Magnetic moments of Na2CrNiO4 (Imma)

The starting structure is that of Li2CrFeO4 (Imma), with Fe replaced by Ni, and Li replaced by Na.

Method
VASP relaxed the atoms and the lattice in PBE+U, with PBE PAW potentials (O, Na_pv, Cr_pv, Ni_pv), a 520 eV cutoff, Gaussian smearing of 0.05 eV, U = 3.7 eV on Cr d, U = 6.2 eV on Ni d and 5×5×5 k-points along the computed cell's own vectors. r2SCAN was run once at that geometry, with no U, from the same starting spins. Its potential for Cr has the 3p shell in the core. The spins are collinear and spin–orbit coupling is left out, so no moment has an orbital part. An atom's moment is the part within a sphere round it, so the atoms' moments needn't add up to the cell's. In a test, such moments on V to Ni lay typically 0.2 to 0.4 μB from measured ordered moments. In a test, a search of spin orders like the one below ended with antiparallel spins for three in four known antiferromagnets, and with parallel ones for seven in eight ferromagnets.

Computing times, on virtual CPUs of a shared server
Method | k-points | Work | Runs | Total CPU time
PBE+U (VASP) | 5×5×5 | 1 cell of 16 atoms, relaxed | 12 | 7.4 h
r2SCAN (VASP) | 5×5×5 | 1 cell of 16 atoms, fixed geometry | 1 | 36 min
A total includes any relaxation, mostly from another method's geometry, and further runs for band edges, spin states, other properties or references, whose cells and meshes can differ.

In a metal, r2SCAN tends to overstate moments. The PBE+U formation energy is against the pure elements, each relaxed by the same method but with no U on Cr or Ni. It includes the fitted corrections of Wang et al. (2021) that the Materials Project uses: −0.687 eV for each O, −1.999 eV for each Cr and −2.541 eV for each Ni. In a test on known compounds, such values lay typically 0.05 eV per atom from measured enthalpies, and over 0.18 in one case of ten. It doesn't show whether the crystal is stable against other compounds.

Results
Property | Method and value
Net spin moment of the 16-atom cell | PBE+U gives 8.00 μB, r2SCAN gives 8.00 μB
Formation energy | PBE+U gives −1.796 eV/atom
Volume | PBE+U gives 10.45 Å³ per atom

In PBE+U the state given has parallel spins, and no gap or one of under 0.1 eV. Its spins started with sizes of 4 μB on Cr and 1 μB on Ni. The crystal was first relaxed from a start with parallel spins, and two other patterns of signs were then tried at that geometry. The first state is the one given. The nearest other had antiparallel spins that cancel, and lay 5 meV per atom of Cr or Ni above it. So small a difference leaves the true order open. The relaxation kept the symmetry of the atoms and their starting spins. Any distortions of under 0.02 Å were then averaged out.

Structure
The crystal is orthorhombic (Imma). Its 16-atom cell in JSON:
{"lattice_angstrom": [[-3.153, 3.0337, 4.371], [3.153, -3.0337, 4.371], [3.153, 3.0337, -4.371]], "species": ["O", "O", "O", "O", "O", "O", "O", "O", "Na", "Na", "Na", "Na", "Cr", "Cr", "Ni", "Ni"], "fractional": [[0.7564, 0.2157, 0.9593], [0.7564, 0.797, 0.5407], [0.2544, 0.7782, 0.4762], [0.802, 0.7782, 0.0238], [0.198, 0.2218, 0.9762], [0.7456, 0.2218, 0.5238], [0.2436, 0.203, 0.4593], [0.2436, 0.7843, 0.0407], [0.5, 0.0, 0.0], [0.5, 0.5, 0.5], [0.5, 0.5, 0.0], [0.0, 0.5, 0.5], [0.0, 0.0, 0.0], [0.5, 0.0, 0.5], [0.0, 0.0, 0.5], [0.0, 0.5, 0.0]]}

Spin moments in μB, in the same order of atoms:
PBE+U: −0.02 −0.02 −0.04 −0.04 −0.04 −0.04 −0.02 −0.02 0.00 0.00 0.00 0.00 2.33 2.33 1.76 1.76
r2SCAN: 0.04 0.04 −0.04 −0.04 −0.04 −0.04 0.04 0.04 0.00 0.00 0.00 0.00 2.44 2.44 1.48 1.48